Relaxed structures: GeSiO4

One point defect at a time was put into GeSiO4: O vacancy (site 2 of 4); Si vacancy; Ge-on-Si antisite. The perfect cell has 24 atoms. Its lattice was held, and the atoms relaxed.

A neutral O vacancy (site 2 of 4) in GeSiO4 (P21), 24-atom cell, relaxed in PBEsol (GPAW):
23
Lattice="-4.9756 5.0119 0.0098 -4.9756 -5.0119 0.0098 4.9621 0 7.0103" pbc="T T T"
O -2.725 -1.965 0.262
O -7.275 -1.974 0.506
Si -2.894 -3.485 0.835
Si -2.737 1.514 0.905
O -4.353 1.562 1.213
O -4.451 -3.753 1.289
O -6.984 1.279 2.2
O -2.006 0.95 2.27
Ge -5.287 1.043 2.61
Ge -0.305 0.724 2.753
O -4.998 -0.663 2.968
O -4.947 2.027 4.024
Ge 0.274 -1.233 4.239
O 0.024 1.753 4.162
Ge -4.653 -1.549 4.461
O 2.01 -1.141 4.637
O -2.943 -1.418 4.878
O -0.516 -0.969 5.807
O -0.616 3.918 5.87
Si 2.738 -0.944 6.094
Si -2.098 -0.994 6.22
O -2.519 0.52 6.644
O 2.489 0.577 6.617

A neutral Si vacancy in GeSiO4 (P21), 24-atom cell, spin-polarized, relaxed in PBEsol (GPAW):
23
Lattice="-4.9756 5.0119 0.0098 -4.9756 -5.0119 0.0098 4.9621 0 7.0103" pbc="T T T"
O -7.46 -2.096 0.15
O -4.297 -3.485 0.674
O -2.768 -1.933 0.894
Si -2.644 1.461 0.87
O -4.181 1.329 1.406
O -7.064 1.236 1.893
O -1.625 1.326 2.145
Ge 0.132 1.066 2.339
Ge -5.424 1.002 2.596
O 0.371 -0.651 2.766
O -5.511 -0.699 3.106
O 0.582 1.848 3.864
O -0.364 -3.063 4.074
Ge 0.254 -1.431 4.359
Ge -4.799 -1.552 4.484
O -3.255 -0.804 4.883
O 1.846 -1.653 5.072
O -0.724 -0.703 5.635
O -0.722 3.345 6.002
Si -2.266 -0.819 6.187
Si 2.704 -1.298 6.414
O 2.602 0.31 6.745
O -2.468 0.674 6.924

A neutral Ge-on-Si antisite in GeSiO4 (P21), 24-atom cell, relaxed in PBEsol (GPAW):
24
Lattice="-4.9756 5.0119 0.0098 -4.9756 -5.0119 0.0098 4.9621 0 7.0103" pbc="T T T"
O -2.541 -1.74 0.448
O -7.556 -1.837 0.46
Si -2.857 1.611 0.849
Ge -2.831 -3.423 0.854
O -4.467 1.436 1.145
O -4.563 -3.591 1.153
O -2.108 1.209 2.254
O -7.011 1.17 2.384
Ge -5.275 0.919 2.626
Ge -0.406 0.923 2.626
O -5.018 -0.816 2.877
O -0.169 -0.81 2.914
O -4.76 1.69 4.13
O 0.048 1.697 4.15
Ge -4.636 -1.587 4.421
Ge 0.35 -1.581 4.418
O -2.925 -1.391 4.792
O 2.043 -1.239 4.77
O -0.539 3.995 5.827
O -0.538 -1.17 5.879
Si -2.14 -0.96 6.166
Si 2.837 -0.85 6.151
O -2.386 0.628 6.477
O 2.556 0.703 6.579
